Tetragonal SnHg3Se3Te from first principles

SnHg3Se3Te was built from SnGe3Se3Te (Pm; itself made from GeSe by substitution) by replacing Ge by Hg.

Structure relaxed by rev-vdW-DF2 in the program VASP.

Computing times, on virtual CPUs of a shared server
Method | k-points | One run
rev-vdW-DF2 (VASP) | 8×9×3 | 3.1 min on 2 CPUs
One run is the wall time to compute the 8-atom cell from scratch, at fixed geometry with those k-points, plus any analysis of its bands, orbitals and charges, which differs between methods.

An atom moved by 1.1 Å as the cell relaxed, so its bonds may not be those that it was built with. A machine-learned potential finds that this structure, once disturbed, distorts and gains at least 24 meV per atom. The density of states is a broadened average over interpolated bands, and can be 20% or more from the value at the Fermi level itself.

data_SnHg3Se3Te
_symmetry_space_group_name_H-M 'P4mm'
_symmetry_Int_Tables_number 99
_cell_length_a 4.163
_cell_length_b 4.163
_cell_length_c 11.933
_cell_angle_alpha 90
_cell_angle_beta 90
_cell_angle_gamma 90
loop_
_atom_site_label
_atom_site_fract_x
_atom_site_fract_y
_atom_site_fract_z
Hg1 0 0 0.1331
Hg2 0.5 0.5 0.88
Hg3 0.5 0.5 0.3693
Se1 0.5 0.5 0.1371
Se2 0.5 0.5 0.615
Se3 0 0 0.377
Sn1 0 0 0.6105
Te1 0 0 0.878

Method | Formation energy (eV/atom) | Volume per atom (Å³) | Density of states at E_F (states/eV per atom)
rev-vdW-DF2 | −0.162 | 25.85 | 0.37

It has no band gap in rev-vdW-DF2.